Relaxed structures: ZnSnPSb

Films of ZnSnPSb with (010) faces were cut to different thicknesses. Each has the bulk's composition, and bare surfaces. Indices refer to the conventional cell of the ordered crystal (Cc). The in-plane lattice was held at the bulk's, and all atoms relaxed.

ZnSnPSb (Cc), relaxed in HSE06:
{"group": "Cc", "cell": {"a": 8.487, "b": 8.49, "c": 7.3, "beta": 125.26}, "sites": [["P", "4a", 0.345, 0.1323, 0.2504], ["Sb", "4a", 0.3654, 0.3882, 0.7495], ["Sn", "4a", 0.4622, 0.1115, 0.9997], ["Zn", "4a", 0.4991, 0.3511, 0.5005]]}

The (010) surface of ZnSnPSb (Cc), 4.2 Å film, relaxed in HSE06:
8
Lattice="7.3328 0.0034 0 -2.3912 6.8962 0 0 0 15.3949" pbc="T T F"
Sb 0.244 2.488 6.275
P 2.828 6.164 6.517
Sn 2.429 3.904 7.303
Zn 7.2 0.061 7.481
Zn 3.534 0.059 7.914
Sn -1.238 3.902 8.092
P -0.839 6.162 8.878
Sb 3.91 2.49 9.12

The (010) surface of ZnSnPSb (Cc), 4.2 Å film, relaxed in PBEsol:
8
Lattice="7.2748 -0.0067 0 -2.3817 6.8547 0 0 0 15.3949" pbc="T T F"
Sb 0.222 2.44 6.269
P 2.816 6.15 6.528
Sn 2.389 3.878 7.311
Zn 7.156 0.05 7.494
Zn 3.519 0.054 7.901
Sn -1.248 3.881 8.084
P -0.822 6.153 8.867
Sb 3.859 2.436 9.126

The (010) surface of ZnSnPSb (Cc), 4.2 Å film, relaxed in r2SCAN:
8
Lattice="7.3137 -0.0092 0 -2.3968 6.8968 0 0 0 15.3949" pbc="T T F"
Sb 0.237 2.467 6.268
P 2.809 6.174 6.546
Sn 2.416 3.895 7.308
Zn 7.183 0.053 7.477
Zn 3.527 0.058 7.918
Sn -1.241 3.9 8.087
P -0.848 6.179 8.849
Sb 3.894 2.462 9.127

The (010) surface of ZnSnPSb (Cc), 8.4 Å film, relaxed in HSE06:
16
Lattice="7.3328 0.0034 0 -2.3912 6.8962 0 0 0 19.6131" pbc="T T F"
Sb 0.021 2.692 6.338
P 2.683 6.252 6.383
Sn 2.433 3.931 7.033
Zn 7.141 0.113 7.201
Zn 1.394 6.809 8.325
P -0.922 6.184 8.684
Sn -0.907 3.626 8.82
Sb 3.836 2.519 8.949
Sb 2.64 5.967 10.664
Sn 0.288 0.178 10.793
P 0.273 2.736 10.929
Zn 2.589 3.361 11.288
Zn 5.945 3.561 12.412
Sn 3.629 0.483 12.581
P 3.878 2.804 13.23
Sb -1.175 6.14 13.275

The (010) surface of ZnSnPSb (Cc), 8.4 Å film, relaxed in PBEsol:
16
Lattice="7.2748 -0.0067 0 -2.3817 6.8547 0 0 0 19.6131" pbc="T T F"
Sb -0.009 2.657 6.37
P 2.664 6.232 6.404
Sn 2.411 3.893 7.06
Zn 7.073 0.117 7.248
Zn 1.386 6.747 8.313
P -0.901 6.171 8.649
Sn -0.901 3.616 8.853
Sb 3.788 2.463 9
Sb 2.597 5.891 10.613
Sn 0.289 0.189 10.76
P 0.29 2.744 10.964
Zn 2.577 3.319 11.3
Zn 5.882 3.545 12.365
Sn 3.601 0.466 12.553
P 3.855 2.805 13.209
Sb -1.2 6.084 13.243

The (010) surface of ZnSnPSb (Cc), 8.4 Å film, relaxed in r2SCAN:
16
Lattice="7.3137 -0.0092 0 -2.3968 6.8968 0 0 0 19.6131" pbc="T T F"
Sb 0.004 2.673 6.337
P 2.668 6.269 6.431
Sn 2.43 3.915 7.004
Zn 7.125 0.114 7.224
Zn 1.38 6.794 8.35
P -0.922 6.193 8.666
Sn -0.911 3.627 8.824
Sb 3.808 2.498 8.946
Sb 2.61 5.947 10.667
Sn 0.288 0.178 10.789
P 0.277 2.744 10.947
Zn 2.578 3.346 11.263
Zn 5.927 3.562 12.389
Sn 3.628 0.467 12.609
P 3.866 2.82 13.182
Sb -1.195 6.122 13.277

The (010) surface of ZnSnPSb (Cc), 12.7 Å film, relaxed in HSE06:
24
Lattice="7.3328 0.0034 0 -2.3912 6.8962 0 0 0 23.8312" pbc="T T F"
Sb -0.011 2.715 6.306
P 2.638 6.301 6.398
Sn 2.385 3.975 7.01
Zn 7.118 0.14 7.182
Zn 1.371 6.821 8.374
P -0.949 6.191 8.66
Sn -0.951 3.635 8.792
Sb 3.803 2.536 8.896
Sb 2.603 6.059 10.701
Sn 0.274 0.199 10.756
P 0.233 2.746 10.882
Zn 2.532 3.421 11.112
Zn -1.135 3.419 12.72
P 3.9 2.748 12.95
Sn 3.941 0.201 13.076
Sb -1.064 6.057 13.13
Sb 0.137 2.535 14.935
Sn 2.715 3.637 15.04
P 2.717 6.192 15.171
Zn -2.295 6.819 15.458
Zn 3.452 0.138 16.649
Sn -1.282 3.974 16.821
P -1.028 6.3 17.433
Sb 3.656 2.716 17.525

The (010) surface of ZnSnPSb (Cc), 12.7 Å film, relaxed in PBEsol:
24
Lattice="7.2748 -0.0067 0 -2.3817 6.8547 0 0 0 23.8312" pbc="T T F"
Sb -0.033 2.674 6.341
P 2.618 6.289 6.445
Sn 2.357 3.945 7.057
Zn 7.054 0.145 7.253
Zn 1.359 6.756 8.386
P -0.93 6.172 8.652
Sn -0.95 3.616 8.824
Sb 3.75 2.481 8.957
Sb 2.561 5.995 10.682
Sn 0.282 0.202 10.76
P 0.246 2.75 10.917
Zn 2.506 3.396 11.132
Zn -1.132 3.399 12.7
P 3.883 2.747 12.915
Sn 3.919 0.199 13.071
Sb -1.076 5.999 13.149
Sb 0.113 2.484 14.874
Sn 2.688 3.612 15.007
P 2.707 6.169 15.179
Zn -2.279 6.76 15.446
Zn 3.416 0.148 16.578
Sn -1.28 3.948 16.774
P -1.019 6.292 17.386
Sb 3.604 2.671 17.49

The (010) surface of ZnSnPSb (Cc), 12.7 Å film, relaxed in r2SCAN:
24
Lattice="7.3137 -0.0092 0 -2.3968 6.8968 0 0 0 23.8312" pbc="T T F"
Sb -0.025 2.697 6.311
P 2.624 6.316 6.443
Sn 2.377 3.965 7.003
Zn 7.1 0.139 7.207
Zn 1.358 6.809 8.397
P -0.949 6.201 8.64
Sn -0.956 3.637 8.801
Sb 3.774 2.515 8.912
Sn 0.277 0.2 10.749
Sb 2.577 6.034 10.701
P 0.237 2.755 10.903
Zn 2.52 3.412 11.116
Zn -1.137 3.416 12.715
P 3.894 2.75 12.928
Sn 3.934 0.196 13.082
Sb -1.08 6.039 13.13
Sb 0.118 2.52 14.919
Sn 2.701 3.633 15.03
P 2.708 6.196 15.192
Zn -2.299 6.814 15.434
Zn 3.443 0.144 16.625
Sn -1.28 3.97 16.829
P -1.033 6.32 17.388
Sb 3.632 2.692 17.521
